Relaxed structures: FePt

Shear strain was applied to FePt between [110] and [001]. The strain is the decrease of the right angle between them, in hundredths of a radian. Only the atoms relaxed in the strained cells.

FePt (P4/mmm), spin-polarized, relaxed in r2SCAN (VASP):
{"group": "P4/mmm", "cell": {"a": 2.729, "c": 3.734}, "sites": [["Fe", "1a", 0, 0, 0], ["Pt", "1d", 0.5, 0.5, 0.5]]}

FePt (P4/mmm), spin-polarized, relaxed in TM (VASP):
{"group": "P4/mmm", "cell": {"a": 2.691, "c": 3.731}, "sites": [["Fe", "1a", 0, 0, 0], ["Pt", "1d", 0.5, 0.5, 0.5]]}

FePt (P4/mmm), spin-polarized, relaxed in revTPSS (VASP):
{"group": "P4/mmm", "cell": {"a": 2.69, "c": 3.729}, "sites": [["Fe", "1a", 0, 0, 0], ["Pt", "1d", 0.5, 0.5, 0.5]]}

FePt (P4/mmm), +1.5% shear strain between [110] and [001], spin-polarized, relaxed in r2SCAN (VASP):
{"group": "C2/m", "cell": {"a": 3.859, "b": 3.859, "c": 3.734, "beta": 90.86}, "sites": [["Fe", "2a", 0, 0, 0], ["Pt", "2d", 0, 0.5, 0.5]]}

FePt (P4/mmm), +1.5% shear strain between [110] and [001], spin-polarized, relaxed in PBEsol (GPAW):
{"group": "C2/m", "cell": {"a": 3.801, "b": 3.801, "c": 3.734, "beta": 90.86}, "sites": [["Fe", "2a", 0, 0, 0], ["Pt", "2d", 0, 0.5, 0.5]]}

FePt (P4/mmm), +1.5% shear strain between [110] and [001], spin-polarized, relaxed in LDA (VASP):
{"group": "C2/m", "cell": {"a": 3.766, "b": 3.766, "c": 3.687, "beta": 90.86}, "sites": [["Fe", "2a", 0, 0, 0], ["Pt", "2d", 0, 0.5, 0.5]]}

FePt (P4/mmm), +1.5% shear strain between [110] and [001], spin-polarized, relaxed in TM (VASP):
{"group": "C2/m", "cell": {"a": 3.805, "b": 3.805, "c": 3.731, "beta": 90.86}, "sites": [["Fe", "2a", 0, 0, 0], ["Pt", "2d", 0, 0.5, 0.5]]}

FePt (P4/mmm), +1.5% shear strain between [110] and [001], spin-polarized, relaxed in revTPSS (VASP):
{"group": "C2/m", "cell": {"a": 3.804, "b": 3.804, "c": 3.728, "beta": 90.86}, "sites": [["Fe", "2a", 0, 0, 0], ["Pt", "2d", 0, 0.5, 0.5]]}

FePt (P4/mmm), +3% shear strain between [110] and [001], spin-polarized, relaxed in r2SCAN (VASP):
{"group": "C2/m", "cell": {"a": 3.86, "b": 3.859, "c": 3.734, "beta": 91.72}, "sites": [["Fe", "2a", 0, 0, 0], ["Pt", "2d", 0, 0.5, 0.5]]}

FePt (P4/mmm), +3% shear strain between [110] and [001], spin-polarized, relaxed in PBEsol (GPAW):
{"group": "C2/m", "cell": {"a": 3.801, "b": 3.801, "c": 3.735, "beta": 91.72}, "sites": [["Fe", "2a", 0, 0, 0], ["Pt", "2d", 0, 0.5, 0.5]]}

FePt (P4/mmm), +3% shear strain between [110] and [001], spin-polarized, relaxed in LDA (VASP):
{"group": "C2/m", "cell": {"a": 3.766, "b": 3.766, "c": 3.687, "beta": 91.72}, "sites": [["Fe", "2a", 0, 0, 0], ["Pt", "2d", 0, 0.5, 0.5]]}

FePt (P4/mmm), +3% shear strain between [110] and [001], spin-polarized, relaxed in TM (VASP):
{"group": "C2/m", "cell": {"a": 3.806, "b": 3.805, "c": 3.732, "beta": 91.72}, "sites": [["Fe", "2a", 0, 0, 0], ["Pt", "2d", 0, 0.5, 0.5]]}

FePt (P4/mmm), +3% shear strain between [110] and [001], spin-polarized, relaxed in revTPSS (VASP):
{"group": "C2/m", "cell": {"a": 3.804, "b": 3.804, "c": 3.729, "beta": 91.72}, "sites": [["Fe", "2a", 0, 0, 0], ["Pt", "2d", 0, 0.5, 0.5]]}

FePt (P4/mmm), +4.5% shear strain between [110] and [001], spin-polarized, relaxed in r2SCAN (VASP):
{"group": "C2/m", "cell": {"a": 3.86, "b": 3.859, "c": 3.735, "beta": 92.58}, "sites": [["Fe", "2a", 0, 0, 0], ["Pt", "2d", 0, 0.5, 0.5]]}

FePt (P4/mmm), +4.5% shear strain between [110] and [001], spin-polarized, relaxed in PBEsol (GPAW):
{"group": "C2/m", "cell": {"a": 3.802, "b": 3.801, "c": 3.735, "beta": 92.58}, "sites": [["Fe", "2a", 0, 0, 0], ["Pt", "2d", 0, 0.5, 0.5]]}

FePt (P4/mmm), +4.5% shear strain between [110] and [001], spin-polarized, relaxed in LDA (VASP):
{"group": "C2/m", "cell": {"a": 3.767, "b": 3.766, "c": 3.688, "beta": 92.58}, "sites": [["Fe", "2a", 0, 0, 0], ["Pt", "2d", 0, 0.5, 0.5]]}

FePt (P4/mmm), +4.5% shear strain between [110] and [001], spin-polarized, relaxed in TM (VASP):
{"group": "C2/m", "cell": {"a": 3.806, "b": 3.805, "c": 3.732, "beta": 92.58}, "sites": [["Fe", "2a", 0, 0, 0], ["Pt", "2d", 0, 0.5, 0.5]]}

FePt (P4/mmm), +4.5% shear strain between [110] and [001], spin-polarized, relaxed in revTPSS (VASP):
{"group": "C2/m", "cell": {"a": 3.805, "b": 3.804, "c": 3.729, "beta": 92.58}, "sites": [["Fe", "2a", 0, 0, 0], ["Pt", "2d", 0, 0.5, 0.5]]}
